Relaxed structures from a DFT study of interstitial Zn in Al2O3 (R-3c)

They can include metastable forms and reference structures, such as a clean host or a free molecule. Learned potentials proposed many of the starting structures, and made any amorphous part.

A periodic cell (Al32O48Zn, charge +1, net moment 1 μB), relaxed in HSE06:
81
Lattice="-4.7595 -8.2436 0 -9.5189 0 0 -4.7595 -2.7479 -8.6638" pbc="T T T"
Al -9.521 -8.259 -8.44
Al -11.909 -4.115 -8.44
Al -7.126 -4.119 -8.44
Al -14.278 -8.244 -8.246
O -13.339 -9.619 -7.552
O -8.597 -9.623 -7.587
O -15.937 -8.37 -7.551
O -11.157 -8.35 -7.567
O -8.77 -6.756 -7.646
O -13.557 -6.743 -7.552
O -10.984 -5.517 -7.646
O -6.228 -5.491 -7.568
O -13.553 -4.232 -7.587
O -8.802 -4.218 -7.645
O -11.171 -2.65 -7.567
O -6.406 -2.635 -7.587
Al -4.759 -2.749 -6.752
Al -11.905 -6.863 -6.742
Al -7.142 -6.881 -6.742
Al -9.508 -2.747 -6.743
Al -9.519 -5.498 -6.54
Al -16.663 -9.633 -6.256
Al -11.883 -9.616 -6.257
Al -14.288 -5.485 -6.258
O -10.265 -4.065 -5.452
O -15.002 -9.742 -5.416
O -10.241 -9.736 -5.426
O -12.62 -8.125 -5.416
O -7.858 -8.135 -5.441
O -15.213 -6.869 -5.415
O -10.388 -6.857 -5.448
O -12.634 -5.619 -5.442
O -7.905 -5.571 -5.448
O -5.486 -4.004 -5.427
O -12.828 -2.752 -5.426
O -8.066 -2.738 -5.444
Al -9.484 -8.306 -4.568
Al -14.279 -8.244 -4.577
Al -11.972 -4.122 -4.569
Al -7.101 -4.059 -4.57
Zn -9.52 -5.486 -4.203
Al -11.978 -6.903 -4.076
Al -7.073 -6.922 -4.075
Al -9.505 -2.661 -4.076
Al -4.758 -2.748 -4.101
O -6.189 -8.29 -3.259
O -10.958 -8.223 -3.265
O -13.603 -6.983 -3.258
O -6.438 -5.379 -3.265
O -3.891 -4.101 -3.252
O -11.158 -2.887 -3.265
O -6.361 -2.821 -3.252
O -4.02 -1.32 -3.252
O -8.765 -1.212 -3.259
O -8.656 -7.181 -3.23
O -11.413 -5.403 -3.236
O -8.486 -3.9 -3.24
Al -4.78 -5.494 -2.422
Al -7.125 -1.359 -2.422
Al -2.37 -1.397 -2.421
Al -9.518 -5.51 -2.025
Al -9.49 -8.276 -1.933
Al -14.278 -8.245 -1.924
Al -11.933 -4.136 -1.934
Al -7.132 -4.087 -1.935
O -7.851 -8.371 -1.072
O -12.621 -8.348 -1.09
O -5.501 -6.762 -1.09
O -12.838 -5.506 -1.072
O -5.495 -4.246 -1.11
O -7.866 -2.62 -1.073
O -3.097 -2.642 -1.11
O -10.433 -1.387 -1.091
O -5.686 -1.367 -1.109
O -10.227 -6.805 -0.999
O -8.037 -5.46 -1
O -10.29 -4.24 -1.001
Al -4.759 -2.751 -0.379
Al -11.915 -6.879 -0.227
Al -7.125 -6.883 -0.228
Al -9.516 -2.734 -0.229

A periodic cell (Al32O48Zn), relaxed in HSE06:
81
Lattice="-4.7595 -8.2436 0 -9.5189 0 0 -4.7595 -2.7479 -8.6638" pbc="T T T"
Al -9.538 -8.263 -8.44
Al -11.913 -4.119 -8.444
Al -7.133 -4.124 -8.433
Al -14.275 -8.24 -8.286
O -13.348 -9.618 -7.568
O -8.602 -9.628 -7.585
O -15.935 -8.371 -7.555
O -11.171 -8.354 -7.58
O -8.787 -6.761 -7.636
O -13.557 -6.744 -7.553
O -10.993 -5.518 -7.638
O -6.224 -5.492 -7.573
O -13.555 -4.233 -7.588
O -8.813 -4.231 -7.64
O -11.18 -2.652 -7.564
O -6.4 -2.635 -7.595
Al -9.506 -2.751 -6.75
Al -4.756 -2.75 -6.753
Al -11.903 -6.867 -6.729
Al -7.145 -6.878 -6.741
Al -9.543 -5.51 -6.504
Al -16.657 -9.636 -6.255
Al -11.873 -9.604 -6.275
Al -14.283 -5.485 -6.26
O -7.85 -8.134 -5.459
O -10.406 -6.863 -5.453
O -7.875 -5.55 -5.488
O -10.262 -4.047 -5.465
O -8.051 -2.715 -5.49
O -14.996 -9.729 -5.418
O -10.224 -9.725 -5.442
O -12.617 -8.121 -5.421
O -15.209 -6.864 -5.415
O -12.632 -5.614 -5.437
O -5.471 -3.997 -5.439
O -12.808 -2.764 -5.425
Al -9.474 -8.288 -4.558
Al -14.266 -8.224 -4.579
Al -7.068 -3.994 -4.568
Al -11.943 -4.144 -4.537
Zn -9.325 -5.357 -4.158
Al -11.946 -6.89 -4.065
Al -7.077 -6.932 -4.056
Al -4.723 -2.747 -4.115
Al -9.506 -2.629 -4.08
O -6.171 -8.302 -3.262
O -10.953 -8.237 -3.263
O -13.61 -6.977 -3.265
O -6.445 -5.373 -3.27
O -8.367 -3.693 -3.276
O -11.153 -2.89 -3.26
O -6.281 -2.793 -3.255
O -8.757 -1.177 -3.268
O -8.588 -7.338 -3.214
O -3.909 -4.094 -3.246
O -4.004 -1.378 -3.241
O -11.53 -5.426 -3.143
Al -4.787 -5.489 -2.426
Al -7.12 -1.384 -2.438
Al -2.369 -1.397 -2.423
Al -9.678 -5.567 -2.086
Al -9.478 -8.308 -1.938
Al -14.276 -8.244 -1.935
Al -11.972 -4.137 -1.916
Al -7.182 -4.115 -1.94
O -12.63 -8.352 -1.088
O -5.52 -6.769 -1.099
O -5.525 -4.252 -1.104
O -7.867 -2.621 -1.06
O -3.107 -2.649 -1.092
O -10.432 -1.396 -1.097
O -5.691 -1.374 -1.097
O -7.85 -8.397 -1.049
O -10.258 -6.846 -0.993
O -12.874 -5.507 -1.036
O -8.096 -5.479 -1.011
O -10.325 -4.251 -0.988
Al -4.774 -2.762 -0.359
Al -11.932 -6.887 -0.218
Al -7.151 -6.881 -0.245
Al -9.523 -2.745 -0.236

A periodic cell (Al32O48Zn, charge -1, net moment 1 μB), relaxed in HSE06:
81
Lattice="-4.7595 -8.2436 0 -9.5189 0 0 -4.7595 -2.7479 -8.6638" pbc="T T T"
Al -11.869 -4.107 -8.466
Al -7.142 -4.059 -8.439
Al -14.327 -8.23 -8.347
Al -9.485 -8.226 -8.282
O -13.526 -4.181 -7.671
O -13.384 -9.594 -7.564
O -15.947 -8.317 -7.552
O -11.184 -8.33 -7.614
O -13.525 -6.694 -7.637
O -8.784 -6.727 -7.582
O -10.99 -5.476 -7.592
O -6.213 -5.461 -7.632
O -8.819 -4.183 -7.64
O -11.164 -2.618 -7.597
O -6.421 -2.618 -7.572
O -8.533 -9.56 -7.503
Al -9.529 -2.716 -6.762
Al -4.738 -2.697 -6.791
Al -11.908 -6.863 -6.746
Al -7.14 -6.8 -6.669
Al -14.219 -5.448 -6.495
Al -11.908 -9.611 -6.341
Al -9.58 -5.456 -6.31
Al -16.643 -9.547 -6.222
O -15.054 -6.873 -5.577
O -7.975 -5.538 -5.567
O -5.443 -3.931 -5.575
O -12.799 -2.683 -5.451
O -14.997 -9.709 -5.422
O -10.243 -9.674 -5.44
O -12.613 -8.117 -5.443
O -7.839 -8.052 -5.366
O -10.467 -6.841 -5.438
O -12.649 -5.557 -5.439
O -10.261 -3.978 -5.435
O -8.079 -2.725 -5.439
Al -7.249 -4.137 -4.674
Al -14.262 -8.244 -4.587
Al -9.51 -8.184 -4.587
Al -11.897 -4.05 -4.579
Zn -5.291 -5.335 -4.172
Al -11.888 -6.867 -4.089
Al -9.505 -2.742 -4.106
Al -4.741 -2.642 -4.12
Al -7.188 -6.758 -3.799
O -10.969 -8.258 -3.272
O -6.17 -8.257 -3.274
O -11.207 -5.357 -3.265
O -8.598 -4.148 -3.252
O -3.711 -3.867 -3.291
O -6.385 -2.895 -3.28
O -11.099 -2.803 -3.262
O -8.752 -1.314 -3.258
O -4.014 -1.177 -3.271
O -13.454 -7.131 -3.185
O -8.898 -6.925 -3.235
Al -7.1 -1.416 -2.443
Al -2.365 -1.355 -2.437
Al -9.601 -5.445 -2.345
O -6.701 -6.005 -2.209
Al -4.8 -5.696 -2.072
Al -11.957 -4.071 -1.961
Al -14.199 -8.333 -1.917
Al -9.54 -8.215 -1.933
Al -7.15 -4.201 -1.904
O -12.559 -8.389 -1.086
O -7.858 -8.306 -1.121
O -10.302 -6.759 -1.077
O -10.354 -4.189 -1.104
O -7.849 -2.649 -1.127
O -3.111 -2.578 -1.097
O -10.441 -1.375 -1.11
O -5.657 -1.391 -1.116
O -12.797 -5.464 -1.045
O -5.478 -4.247 -1.007
O -8.3 -5.351 -0.924
O -5.222 -6.953 -0.803
Al -7.102 -6.741 -0.483
Al -9.524 -2.758 -0.351
Al -4.735 -2.739 -0.258
Al -11.901 -6.869 -0.219

A periodic cell (Al32O48Zn, charge -2), relaxed in HSE06:
81
Lattice="-4.7595 -8.2436 0 -9.5189 0 0 -4.7595 -2.7479 -8.6638" pbc="T T T"
Al -11.871 -4.114 -8.469
Al -7.145 -4.063 -8.436
Al -14.332 -8.225 -8.339
Al -9.488 -8.227 -8.328
O -13.521 -4.188 -7.66
O -8.844 -4.166 -7.674
O -13.383 -9.595 -7.565
O -11.184 -8.339 -7.624
O -13.535 -6.696 -7.616
O -8.792 -6.736 -7.614
O -11.002 -5.485 -7.606
O -6.208 -5.455 -7.618
O -11.163 -2.617 -7.602
O -6.418 -2.62 -7.57
O -8.535 -9.555 -7.513
O -15.948 -8.315 -7.548
Al -9.534 -2.714 -6.766
Al -4.727 -2.699 -6.785
Al -11.915 -6.874 -6.746
Al -7.155 -6.789 -6.662
Al -14.215 -5.449 -6.439
Al -11.904 -9.621 -6.338
Al -9.628 -5.454 -6.347
Al -16.642 -9.53 -6.225
O -8.036 -5.511 -5.677
O -15.064 -6.87 -5.566
O -5.421 -3.922 -5.566
O -12.613 -8.127 -5.453
O -12.61 -5.561 -5.454
O -12.789 -2.668 -5.473
O -14.991 -9.697 -5.426
O -10.243 -9.67 -5.44
O -7.847 -8.045 -5.377
O -10.468 -6.848 -5.448
O -10.274 -3.97 -5.447
O -8.083 -2.736 -5.445
Al -7.338 -4.213 -4.692
Al -14.259 -8.226 -4.573
Al -9.504 -8.174 -4.589
Al -11.906 -4.032 -4.573
Al -11.893 -6.86 -4.089
Zn -5.389 -5.278 -4.117
Al -9.497 -2.737 -4.112
Al -4.751 -2.64 -4.116
Al -7.18 -6.739 -3.741
O -10.957 -8.259 -3.277
O -6.164 -8.261 -3.267
O -11.211 -5.35 -3.261
O -3.635 -3.721 -3.276
O -6.38 -2.892 -3.263
O -11.049 -2.782 -3.252
O -8.742 -1.349 -3.251
O -4.01 -1.151 -3.279
O -13.385 -7.243 -3.156
O -8.91 -6.912 -3.232
O -8.632 -4.143 -3.247
Al -7.095 -1.422 -2.444
Al -2.364 -1.365 -2.445
Al -9.607 -5.435 -2.333
O -6.73 -6.035 -2.154
Al -4.739 -5.753 -2.139
Al -11.958 -4.06 -1.961
Al -14.184 -8.365 -1.911
Al -9.537 -8.213 -1.939
Al -7.125 -4.216 -1.921
O -12.548 -8.408 -1.069
O -7.856 -8.305 -1.121
O -10.303 -6.762 -1.074
O -10.366 -4.185 -1.087
O -7.847 -2.659 -1.118
O -3.097 -2.567 -1.083
O -10.435 -1.381 -1.095
O -5.653 -1.393 -1.125
O -12.777 -5.47 -1.049
O -5.476 -4.252 -1.003
O -8.316 -5.333 -0.912
O -5.197 -6.969 -0.817
Al -7.101 -6.739 -0.479
Al -9.52 -2.762 -0.324
Al -4.733 -2.748 -0.279
Al -11.902 -6.875 -0.217

A periodic cell (Al32O48Zn, charge -4), relaxed in HSE06:
81
Lattice="-4.7595 -8.2436 0 -9.5189 0 0 -4.7595 -2.7479 -8.6638" pbc="T T T"
Al -14.273 -8.268 -8.375
Al -11.876 -4.141 -8.369
Al -9.494 -8.314 -8.301
O -11.472 -10.435 -8.067
Al -6.981 -3.948 -8.127
O -6.202 -5.675 -7.667
O -15.947 -8.388 -7.586
O -13.492 -6.787 -7.552
O -8.773 -6.76 -7.598
O -10.922 -5.475 -7.568
O -13.51 -4.257 -7.613
O -8.756 -4.203 -7.562
O -11.138 -2.653 -7.586
O -8.563 -9.659 -7.488
O -11.101 -8.192 -7.546
O -13.563 -9.52 -7.382
Al -11.831 -6.861 -6.7
Al -7.152 -6.924 -6.746
Al -9.55 -2.716 -6.673
Al -11.888 -9.59 -6.512
O -6.34 -3.618 -6.489
Al -14.232 -5.717 -6.276
Al -9.532 -5.493 -6.278
Al -4.614 -3.057 -6.345
Al -16.636 -9.598 -6.239
O -15.215 -7.137 -5.504
O -7.914 -5.674 -5.483
O -12.568 -2.749 -5.453
O -10.299 -9.565 -5.436
O -12.591 -8.141 -5.384
O -7.863 -8.138 -5.429
O -10.359 -6.861 -5.403
O -12.398 -5.684 -5.419
O -10.215 -4.038 -5.382
O -15.057 -9.766 -5.31
O -8.179 -2.628 -5.349
Al -7.205 -4.076 -4.982
Al -14.236 -8.319 -4.56
Al -9.441 -8.156 -4.597
Zn -5.137 -4.543 -4.48
Al -11.909 -4.13 -4.53
Al -11.86 -6.874 -4.092
Al -7.009 -6.743 -4.069
Al -9.518 -2.769 -4.042
Al -5.191 -2.392 -3.994
O -8.797 -6.937 -3.288
O -4.066 -1.211 -3.285
O -6.19 -8.283 -3.219
O -10.989 -8.216 -3.195
O -13.503 -7.034 -3.23
O -11.088 -5.424 -3.223
O -8.59 -4.132 -3.22
O -11.146 -2.874 -3.185
O -8.816 -1.27 -3.166
O -3.666 -4.32 -3.125
O -6.535 -2.626 -2.956
O -6.578 -5.864 -2.547
Al -9.5 -5.481 -2.379
Al -2.423 -1.398 -2.358
Al -4.685 -5.566 -2.268
Al -7.212 -1.249 -2.257
Al -9.562 -8.215 -1.95
Al -7.122 -4.082 -1.995
Al -14.276 -8.291 -1.908
Al -11.868 -4.144 -1.874
O -7.926 -8.321 -1.302
O -10.262 -6.766 -1.067
O -10.241 -4.233 -1.068
O -5.457 -4.218 -1.081
O -3.133 -2.646 -1.134
O -12.625 -8.346 -1.031
O -5.205 -6.816 -0.99
O -12.744 -5.503 -0.988
O -8.175 -5.426 -0.978
O -7.892 -2.638 -0.993
O -10.461 -1.36 -1.009
O -5.66 -1.317 -1.002
Al -7.031 -6.807 -0.887
Al -4.704 -2.737 -0.252
Al -11.892 -6.888 -0.166
Al -9.527 -2.757 -0.207

A periodic cell (Al32O48Zn, charge -3, net moment 1 μB), relaxed in HSE06:
81
Lattice="-4.7595 -8.2436 0 -9.5189 0 0 -4.7595 -2.7479 -8.6638" pbc="T T T"
Al -14.296 -8.259 -8.39
Al -11.895 -4.13 -8.405
Al -9.48 -8.268 -8.305
Al -7.008 -4.068 -8.133
O -11.226 -10.577 -7.793
O -6.218 -5.778 -7.801
O -15.949 -8.417 -7.585
O -11.169 -8.242 -7.608
O -13.508 -6.756 -7.596
O -8.789 -6.757 -7.58
O -10.952 -5.472 -7.578
O -13.559 -4.241 -7.611
O -8.779 -4.204 -7.556
O -11.178 -2.663 -7.553
O -8.579 -9.651 -7.49
O -13.466 -9.571 -7.502
Al -7.165 -6.941 -6.717
Al -11.88 -6.847 -6.733
Al -9.546 -2.715 -6.711
Al -4.85 -2.836 -6.604
Al -11.931 -9.554 -6.395
Al -14.313 -5.563 -6.446
O -6.296 -4.026 -6.424
Al -9.572 -5.502 -6.275
Al -16.671 -9.618 -6.218
O -15.208 -7.048 -5.565
O -7.993 -5.696 -5.468
O -15.037 -9.739 -5.362
O -10.286 -9.676 -5.426
O -7.88 -8.156 -5.423
O -12.622 -8.125 -5.408
O -10.407 -6.9 -5.426
O -12.447 -5.645 -5.444
O -10.239 -4.005 -5.393
O -12.735 -2.692 -5.351
O -8.139 -2.636 -5.406
Al -7.281 -4.118 -4.909
Al -14.282 -8.251 -4.58
Al -9.465 -8.196 -4.572
Al -11.926 -4.112 -4.558
Zn -5.241 -4.774 -4.433
Al -11.86 -6.859 -4.111
Al -9.53 -2.725 -4.064
Al -7.026 -6.657 -3.963
Al -4.819 -2.604 -4.015
O -8.796 -6.927 -3.259
O -11.145 -5.377 -3.253
O -8.567 -4.108 -3.268
O -10.956 -8.211 -3.232
O -6.164 -8.241 -3.235
O -13.488 -6.995 -3.216
O -11.148 -2.826 -3.2
O -8.77 -1.256 -3.21
O -4.013 -1.194 -3.231
O -3.758 -4.126 -3.092
O -6.355 -2.717 -3.025
O -6.559 -5.844 -2.404
Al -9.516 -5.462 -2.393
Al -7.117 -1.31 -2.346
Al -2.371 -1.332 -2.327
Al -4.699 -5.571 -2.2
Al -7.093 -4.1 -1.972
Al -14.229 -8.278 -1.915
Al -9.505 -8.195 -1.918
Al -11.885 -4.086 -1.88
O -7.855 -8.266 -1.164
O -12.584 -8.369 -1.061
O -10.277 -6.762 -1.076
O -10.244 -4.235 -1.147
O -7.864 -2.629 -1.053
O -3.106 -2.584 -1.085
O -12.744 -5.48 -1.004
O -8.206 -5.405 -0.968
O -5.432 -4.217 -1.021
O -10.423 -1.355 -1.047
O -5.64 -1.311 -1.011
O -5.195 -6.847 -0.919
Al -7.017 -6.751 -0.57
Al -9.523 -2.786 -0.314
Al -11.891 -6.89 -0.185
Al -4.707 -2.715 -0.238

A periodic cell (Al32O48Zn, charge +2), relaxed in DD-RSH-CAM:
81
Lattice="-4.7595 -8.2436 0 -9.5189 0 0 -4.7595 -2.7479 -8.6638" pbc="T T T"
Al -14.286 -8.243 -8.434
Al -11.89 -4.097 -8.436
Al -7.16 -4.096 -8.436
Al -9.525 -8.226 -8.244
O -13.526 -6.734 -7.657
O -6.233 -5.506 -7.659
O -13.573 -4.19 -7.657
O -13.359 -9.595 -7.57
O -15.926 -8.336 -7.564
O -10.985 -5.471 -7.565
O -8.793 -4.22 -7.569
O -11.183 -2.619 -7.57
O -6.424 -2.626 -7.566
O -8.587 -9.603 -7.528
O -11.186 -8.348 -7.527
O -8.804 -6.724 -7.528
Al -11.898 -6.851 -6.738
Al -7.147 -6.857 -6.739
Al -9.525 -2.731 -6.746
Al -4.771 -2.725 -6.741
Al -14.283 -5.476 -6.605
Al -16.663 -9.609 -6.242
Al -11.912 -9.598 -6.243
Al -9.518 -5.474 -6.24
O -15.15 -6.849 -5.46
O -12.669 -5.545 -5.457
O -5.518 -4.045 -5.456
O -15.024 -9.737 -5.407
O -10.251 -9.729 -5.398
O -12.64 -8.091 -5.39
O -7.862 -8.106 -5.397
O -10.461 -6.848 -5.397
O -7.848 -5.601 -5.388
O -10.23 -3.992 -5.408
O -12.848 -2.748 -5.389
O -8.083 -2.711 -5.407
Al -14.29 -8.298 -4.586
Al -9.526 -8.228 -4.565
Al -11.841 -4.074 -4.585
Al -7.205 -4.066 -4.585
Zn -4.77 -5.481 -4.326
Al -11.846 -6.892 -4.065
Al -7.21 -6.883 -4.063
Al -9.527 -2.731 -4.084
Al -4.762 -2.66 -4.065
O -6.204 -8.208 -3.262
O -11.202 -5.358 -3.261
O -8.588 -4.11 -3.253
O -11.189 -2.851 -3.252
O -6.412 -2.867 -3.261
O -8.799 -1.229 -3.254
O -10.969 -8.247 -3.243
O -8.821 -6.966 -3.242
O -13.531 -6.909 -3.191
O -6.383 -5.412 -3.191
O -3.899 -4.112 -3.195
O -4.026 -1.221 -3.242
Al -9.532 -5.483 -2.408
Al -7.138 -1.361 -2.408
Al -2.386 -1.348 -2.407
Al -4.766 -5.478 -2.046
Al -14.281 -8.233 -1.912
Al -9.525 -8.226 -1.904
Al -11.904 -4.1 -1.911
Al -7.152 -4.106 -1.91
O -12.629 -8.332 -1.085
O -7.868 -8.338 -1.08
O -10.258 -6.737 -1.081
O -8.064 -5.488 -1.085
O -10.249 -4.234 -1.122
O -7.865 -2.608 -1.123
O -3.124 -2.622 -1.087
O -10.462 -1.356 -1.121
O -5.691 -1.362 -1.081
O -5.474 -6.767 -0.994
O -12.817 -5.452 -0.991
O -5.524 -4.223 -0.99
Al -9.525 -2.733 -0.407
Al -11.89 -6.863 -0.214
Al -7.159 -6.86 -0.216
Al -4.764 -2.713 -0.217

A periodic cell (Al32O48Zn, charge +1, net moment 1 μB), relaxed in DD-RSH-CAM:
81
Lattice="-4.7595 -8.2436 0 -9.5189 0 0 -4.7595 -2.7479 -8.6638" pbc="T T T"
Al -9.52 -8.257 -8.441
Al -11.908 -4.117 -8.44
Al -7.128 -4.119 -8.44
Al -14.278 -8.243 -8.223
O -8.592 -9.626 -7.592
O -11.158 -8.347 -7.564
O -8.777 -6.756 -7.636
O -10.981 -5.511 -7.636
O -6.23 -5.493 -7.565
O -13.557 -4.235 -7.592
O -8.799 -4.224 -7.636
O -11.168 -2.651 -7.564
O -6.406 -2.63 -7.593
O -13.337 -9.613 -7.548
O -15.934 -8.375 -7.546
O -13.563 -6.744 -7.547
Al -4.759 -2.749 -6.754
Al -11.907 -6.856 -6.739
Al -7.147 -6.886 -6.738
Al -9.501 -2.748 -6.74
Al -9.519 -5.497 -6.525
Al -16.66 -9.638 -6.259
Al -11.88 -9.61 -6.26
Al -14.294 -5.486 -6.26
O -7.851 -8.145 -5.452
O -12.646 -5.619 -5.453
O -8.06 -2.727 -5.455
O -14.997 -9.745 -5.413
O -10.237 -9.734 -5.43
O -12.621 -8.118 -5.414
O -15.218 -6.873 -5.413
O -10.391 -6.846 -5.436
O -7.913 -5.579 -5.436
O -10.253 -4.067 -5.439
O -5.49 -4.002 -5.431
O -12.828 -2.756 -5.43
Al -9.478 -8.307 -4.576
Al -14.279 -8.244 -4.569
Al -11.975 -4.128 -4.577
Al -7.104 -4.053 -4.578
Zn -9.519 -5.488 -4.165
Al -11.984 -6.9 -4.078
Al -7.073 -6.929 -4.076
Al -9.5 -2.658 -4.077
Al -4.758 -2.748 -4.103
O -6.187 -8.289 -3.255
O -10.958 -8.223 -3.264
O -8.661 -7.201 -3.267
O -13.604 -6.985 -3.255
O -11.429 -5.388 -3.274
O -6.438 -5.38 -3.263
O -3.896 -4.099 -3.256
O -8.466 -3.895 -3.277
O -11.157 -2.887 -3.263
O -6.358 -2.818 -3.256
O -4.02 -1.325 -3.256
O -8.766 -1.212 -3.255
Al -4.784 -5.491 -2.423
Al -7.121 -1.356 -2.423
Al -2.37 -1.401 -2.422
Al -9.518 -5.509 -1.971
Al -9.487 -8.281 -1.945
Al -14.278 -8.245 -1.921
Al -11.939 -4.136 -1.946
Al -7.128 -4.082 -1.947
O -12.619 -8.352 -1.087
O -7.853 -8.37 -1.075
O -5.499 -6.757 -1.088
O -12.837 -5.505 -1.076
O -5.491 -4.243 -1.114
O -7.866 -2.622 -1.077
O -3.101 -2.64 -1.114
O -10.438 -1.388 -1.088
O -5.685 -1.372 -1.113
O -10.231 -6.811 -0.997
O -8.031 -5.461 -0.997
O -10.293 -4.233 -0.997
Al -4.759 -2.752 -0.377
Al -11.918 -6.882 -0.224
Al -7.121 -6.884 -0.225
Al -9.517 -2.73 -0.226

A periodic cell (Al32O48Zn, charge -1, net moment 1 μB), relaxed in DD-RSH-CAM:
81
Lattice="-4.7595 -8.2436 0 -9.5189 0 0 -4.7595 -2.7479 -8.6638" pbc="T T T"
Al -11.874 -4.104 -8.468
Al -7.143 -4.056 -8.436
Al -14.326 -8.236 -8.335
Al -9.485 -8.226 -8.264
O -13.524 -4.186 -7.669
O -8.828 -4.181 -7.657
O -13.386 -9.596 -7.55
O -15.948 -8.316 -7.555
O -11.185 -8.337 -7.611
O -13.527 -6.695 -7.639
O -8.789 -6.726 -7.585
O -10.993 -5.475 -7.588
O -6.211 -5.461 -7.64
O -11.165 -2.616 -7.605
O -6.417 -2.629 -7.553
O -8.534 -9.562 -7.509
Al -9.533 -2.718 -6.764
Al -4.733 -2.705 -6.78
Al -11.91 -6.866 -6.74
Al -7.142 -6.793 -6.657
Al -14.225 -5.451 -6.51
Al -11.907 -9.62 -6.342
Al -9.583 -5.453 -6.319
Al -16.643 -9.536 -6.231
O -15.04 -6.863 -5.586
O -7.972 -5.507 -5.612
O -5.425 -3.946 -5.564
O -12.793 -2.671 -5.465
O -14.996 -9.706 -5.423
O -10.236 -9.677 -5.434
O -12.605 -8.118 -5.447
O -7.839 -8.044 -5.377
O -10.466 -6.839 -5.436
O -12.659 -5.559 -5.432
O -10.262 -3.973 -5.442
O -8.08 -2.731 -5.433
Al -7.252 -4.16 -4.676
Al -14.26 -8.242 -4.6
Al -9.498 -8.177 -4.586
Al -11.895 -4.038 -4.594
Zn -5.213 -5.34 -4.17
Al -11.885 -6.872 -4.087
Al -9.499 -2.741 -4.107
Al -4.74 -2.628 -4.123
Al -7.166 -6.747 -3.732
O -10.961 -8.257 -3.272
O -6.167 -8.25 -3.263
O -11.21 -5.356 -3.267
O -3.701 -3.854 -3.329
O -6.379 -2.903 -3.275
O -11.093 -2.8 -3.269
O -8.75 -1.318 -3.256
O -4.01 -1.171 -3.27
O -13.464 -7.143 -3.21
O -8.889 -6.922 -3.221
O -8.592 -4.153 -3.249
Al -7.095 -1.424 -2.447
Al -2.36 -1.359 -2.438
Al -9.613 -5.442 -2.337
O -6.702 -5.985 -2.172
Al -4.839 -5.704 -2.029
Al -11.969 -4.076 -1.975
Al -14.189 -8.343 -1.923
Al -9.543 -8.218 -1.932
Al -7.168 -4.192 -1.883
O -12.561 -8.394 -1.089
O -7.855 -8.304 -1.12
O -10.308 -6.759 -1.079
O -12.81 -5.469 -1.052
O -10.363 -4.186 -1.121
O -7.858 -2.646 -1.127
O -3.115 -2.581 -1.109
O -10.442 -1.377 -1.116
O -5.665 -1.395 -1.118
O -5.489 -4.245 -0.993
O -8.319 -5.357 -0.918
O -5.231 -6.966 -0.802
Al -7.108 -6.738 -0.491
Al -9.536 -2.762 -0.36
Al -4.734 -2.738 -0.258
Al -11.904 -6.871 -0.222

A periodic cell (Al32O48Zn, charge -2), relaxed in DD-RSH-CAM:
81
Lattice="-4.7595 -8.2436 0 -9.5189 0 0 -4.7595 -2.7479 -8.6638" pbc="T T T"
Al -11.875 -4.112 -8.471
Al -7.144 -4.058 -8.434
Al -14.33 -8.23 -8.324
Al -9.488 -8.225 -8.319
O -13.517 -4.193 -7.661
O -8.851 -4.162 -7.69
O -11.184 -8.347 -7.624
O -13.533 -6.695 -7.619
O -8.796 -6.734 -7.618
O -11.004 -5.483 -7.6
O -6.203 -5.454 -7.627
O -11.164 -2.615 -7.609
O -6.41 -2.632 -7.552
O -13.386 -9.598 -7.55
O -8.537 -9.558 -7.523
O -15.948 -8.316 -7.549
Al -9.538 -2.718 -6.767
Al -4.719 -2.707 -6.773
Al -11.915 -6.879 -6.74
Al -7.156 -6.782 -6.653
Al -14.21 -5.45 -6.458
Al -9.633 -5.454 -6.356
Al -11.901 -9.632 -6.341
Al -16.642 -9.522 -6.235
O -8.036 -5.487 -5.717
O -15.044 -6.858 -5.577
O -5.386 -3.94 -5.556
O -12.603 -8.131 -5.461
O -10.276 -3.967 -5.454
O -12.779 -2.657 -5.486
O -14.99 -9.691 -5.426
O -10.236 -9.679 -5.432
O -7.85 -8.042 -5.393
O -10.466 -6.85 -5.446
O -12.615 -5.569 -5.449
O -8.087 -2.743 -5.437
Al -7.371 -4.242 -4.684
Al -14.254 -8.22 -4.588
Al -9.494 -8.173 -4.588
Al -11.904 -4.026 -4.589
Al -11.887 -6.867 -4.087
Zn -5.362 -5.289 -4.127
Al -9.497 -2.732 -4.109
Al -4.749 -2.634 -4.115
Al -7.171 -6.734 -3.67
O -10.949 -8.262 -3.277
O -6.163 -8.249 -3.259
O -11.214 -5.349 -3.262
O -3.627 -3.723 -3.307
O -11.049 -2.775 -3.259
O -4.005 -1.149 -3.276
O -13.387 -7.26 -3.184
O -8.907 -6.915 -3.215
O -8.635 -4.146 -3.244
O -6.372 -2.9 -3.249
O -8.739 -1.357 -3.245
Al -7.089 -1.43 -2.447
Al -2.358 -1.364 -2.444
Al -9.618 -5.431 -2.322
O -6.738 -6 -2.126
Al -4.762 -5.749 -2.112
Al -11.964 -4.062 -1.974
Al -14.173 -8.367 -1.918
Al -9.541 -8.216 -1.938
Al -7.137 -4.201 -1.892
O -12.55 -8.411 -1.072
O -7.852 -8.299 -1.119
O -10.31 -6.762 -1.075
O -12.786 -5.472 -1.055
O -10.373 -4.179 -1.102
O -7.853 -2.656 -1.115
O -3.098 -2.566 -1.095
O -10.436 -1.377 -1.101
O -5.66 -1.396 -1.125
O -5.483 -4.247 -0.988
O -8.337 -5.339 -0.902
O -5.207 -6.97 -0.829
Al -7.105 -6.731 -0.487
Al -9.532 -2.764 -0.333
Al -4.729 -2.744 -0.278
Al -11.904 -6.876 -0.219
